Relaxed structures: Zn2GeSiN4

Biaxial strain was applied to Zn2GeSiN4 in the (100) plane. Positive strain is tensile. Indices refer to the conventional cell of the ordered crystal (P21). The atoms and the rest of the lattice relaxed, so that the only stress is the imposed one.

Zn2GeSiN4 (P21), relaxed in PBE (VASP):
{"group": "P2_1", "cell": {"a": 5.398, "b": 5.152, "c": 6.406, "beta": 90.27}, "sites": [["Ge", "2a", 0.4248, 0.5077, 0.3702], ["N", "2a", 0.0568, 0.3461, 0.9041], ["N", "2a", 0.0909, 0.4057, 0.3477], ["N", "2a", 0.3854, 0.9041, 0.8604], ["N", "2a", 0.4363, 0.87, 0.3877], ["Si", "2a", 0.0737, 0.0035, 0.8788], ["Zn", "2a", 0.0791, 0.005, 0.3719], ["Zn", "2a", 0.41, 0.5059, 0.8789]]}

Zn2GeSiN4 (P21), +1.5% biaxial strain in the (100) plane, relaxed in PBE (VASP):
{"group": "P2_1", "cell": {"a": 5.35, "b": 5.23, "c": 6.502, "beta": 90.26}, "sites": [["Ge", "2a", 0.4253, 0.5087, 0.3707], ["N", "2a", 0.0549, 0.3438, 0.9053], ["N", "2a", 0.0887, 0.4061, 0.3469], ["N", "2a", 0.3881, 0.9044, 0.8601], ["N", "2a", 0.4387, 0.8684, 0.3889], ["Si", "2a", 0.0736, 0.0034, 0.8795], ["Zn", "2a", 0.0787, 0.0063, 0.371], ["Zn", "2a", 0.411, 0.507, 0.8778]]}

Zn2GeSiN4 (P21), +3% biaxial strain in the (100) plane, relaxed in PBE (VASP):
{"group": "P2_1", "cell": {"a": 5.306, "b": 5.307, "c": 6.598, "beta": 90.25}, "sites": [["Ge", "2a", 0.4258, 0.5095, 0.371], ["N", "2a", 0.0531, 0.3416, 0.9066], ["N", "2a", 0.0867, 0.4067, 0.3459], ["N", "2a", 0.3907, 0.905, 0.8598], ["N", "2a", 0.441, 0.867, 0.3899], ["Si", "2a", 0.0734, 0.0032, 0.8801], ["Zn", "2a", 0.0788, 0.0073, 0.3702], ["Zn", "2a", 0.4116, 0.5077, 0.877]]}

Zn2GeSiN4 (P21), +4.5% biaxial strain in the (100) plane, relaxed in PBE (VASP):
{"group": "P2_1", "cell": {"a": 5.265, "b": 5.384, "c": 6.694, "beta": 90.24}, "sites": [["Ge", "2a", 0.4263, 0.5103, 0.3713], ["N", "2a", 0.0515, 0.3396, 0.908], ["N", "2a", 0.0849, 0.4076, 0.3449], ["N", "2a", 0.3929, 0.9058, 0.8594], ["N", "2a", 0.4432, 0.8658, 0.3909], ["Si", "2a", 0.0732, 0.0029, 0.8807], ["Zn", "2a", 0.0792, 0.0082, 0.3695], ["Zn", "2a", 0.412, 0.5079, 0.8765]]}

Zn2GeSiN4 (P21), +4.5% biaxial strain in the (100) plane, other dimensions held, relaxed in PBE (VASP):
{"group": "P2_1", "cell": {"a": 5.398, "b": 5.384, "c": 6.694, "beta": 90.28}, "sites": [["Ge", "2a", 0.4266, 0.5095, 0.3706], ["N", "2a", 0.0527, 0.341, 0.908], ["N", "2a", 0.0892, 0.4085, 0.3442], ["N", "2a", 0.3879, 0.9067, 0.8587], ["N", "2a", 0.4416, 0.8663, 0.391], ["Si", "2a", 0.0724, 0.0031, 0.8802], ["Zn", "2a", 0.0819, 0.0067, 0.3704], ["Zn", "2a", 0.4105, 0.5062, 0.877]]}
